Relaxed structures: Ca2Br3Cl

A uniaxial stress strained Ca2Br3Cl along [001]. Positive strain is tensile. Indices refer to the conventional cell of the ordered crystal (Pm). The atoms and the rest of the lattice relaxed, so that the only stress is the imposed one.

Ca2Br3Cl (Pm), -1.2% uniaxial strain along [001], relaxed in r2SCAN (VASP):
{"group": "Pm", "cell": {"a": 6.56, "b": 4.309, "c": 6.745, "beta": 92.04}, "sites": [["Br", "1a", 0.7321, 0, 0.6604], ["Br", "1b", 0.2372, 0.5, 0.8392], ["Br", "1b", 0.7681, 0.5, 0.1677], ["Ca", "1a", 0.0049, 0, 0.0082], ["Ca", "1b", 0.4862, 0.5, 0.491], ["Cl", "1a", 0.2716, 0, 0.3336]]}

Ca2Br3Cl (Pm), -1.2% uniaxial strain along [001], relaxed in PBEsol (GPAW):
{"group": "Pm", "cell": {"a": 6.48, "b": 4.27, "c": 6.664, "beta": 92.05}, "sites": [["Br", "1a", 0.7361, 0, 0.6557], ["Br", "1b", 0.2405, 0.5, 0.8439], ["Br", "1b", 0.7637, 0.5, 0.1627], ["Ca", "1a", 0.0047, 0, 0.0089], ["Ca", "1b", 0.4859, 0.5, 0.4913], ["Cl", "1a", 0.2691, 0, 0.3376]]}

Ca2Br3Cl (Pm), +1.2% uniaxial strain along [001], relaxed in r2SCAN (VASP):
{"group": "Pm", "cell": {"a": 6.463, "b": 4.286, "c": 6.908, "beta": 92.02}, "sites": [["Br", "1a", 0.734, 0, 0.6616], ["Br", "1b", 0.2386, 0.5, 0.8379], ["Br", "1b", 0.7663, 0.5, 0.1693], ["Ca", "1a", 0.0049, 0, 0.0079], ["Ca", "1b", 0.4857, 0.5, 0.4917], ["Cl", "1a", 0.2706, 0, 0.3316]]}

Ca2Br3Cl (Pm), +1.2% uniaxial strain along [001], relaxed in PBEsol (GPAW):
{"group": "Pm", "cell": {"a": 6.384, "b": 4.248, "c": 6.826, "beta": 92.04}, "sites": [["Br", "1a", 0.7371, 0, 0.6581], ["Br", "1b", 0.2413, 0.5, 0.8414], ["Br", "1b", 0.763, 0.5, 0.1658], ["Ca", "1a", 0.0046, 0, 0.0084], ["Ca", "1b", 0.4851, 0.5, 0.492], ["Cl", "1a", 0.2688, 0, 0.3342]]}

Ca2Br3Cl (Pm), +2.4% uniaxial strain along [001], relaxed in r2SCAN (VASP):
{"group": "Pm", "cell": {"a": 6.415, "b": 4.276, "c": 6.99, "beta": 92.02}, "sites": [["Br", "1a", 0.7348, 0, 0.6621], ["Br", "1b", 0.2393, 0.5, 0.8373], ["Br", "1b", 0.7655, 0.5, 0.1701], ["Ca", "1a", 0.0049, 0, 0.0078], ["Ca", "1b", 0.4853, 0.5, 0.4921], ["Cl", "1a", 0.2702, 0, 0.3306]]}

Ca2Br3Cl (Pm), +2.4% uniaxial strain along [001], relaxed in PBEsol (GPAW):
{"group": "Pm", "cell": {"a": 6.334, "b": 4.238, "c": 6.907, "beta": 92.04}, "sites": [["Br", "1a", 0.7377, 0, 0.659], ["Br", "1b", 0.2419, 0.5, 0.8405], ["Br", "1b", 0.7626, 0.5, 0.1672], ["Ca", "1a", 0.0046, 0, 0.0082], ["Ca", "1b", 0.4847, 0.5, 0.4923], ["Cl", "1a", 0.2686, 0, 0.3328]]}

Ca2Br3Cl (Pm), +2.4% uniaxial strain along [001], other dimensions held, relaxed in r2SCAN (VASP):
{"group": "Pm", "cell": {"a": 6.511, "b": 4.297, "c": 6.99, "beta": 92.07}, "sites": [["Br", "1a", 0.7276, 0, 0.6671], ["Br", "1b", 0.2328, 0.5, 0.8329], ["Br", "1b", 0.7722, 0.5, 0.1746], ["Ca", "1a", 0.0051, 0, 0.0078], ["Ca", "1b", 0.4857, 0.5, 0.4916], ["Cl", "1a", 0.2766, 0, 0.3261]]}

Ca2Br3Cl (Pm), +2.4% uniaxial strain along [001], other dimensions held, relaxed in PBEsol (GPAW):
{"group": "Pm", "cell": {"a": 6.434, "b": 4.259, "c": 6.907, "beta": 92.09}, "sites": [["Br", "1a", 0.7299, 0, 0.6644], ["Br", "1b", 0.2353, 0.5, 0.8359], ["Br", "1b", 0.7694, 0.5, 0.1716], ["Ca", "1a", 0.0051, 0, 0.0082], ["Ca", "1b", 0.4853, 0.5, 0.4916], ["Cl", "1a", 0.275, 0, 0.3284]]}
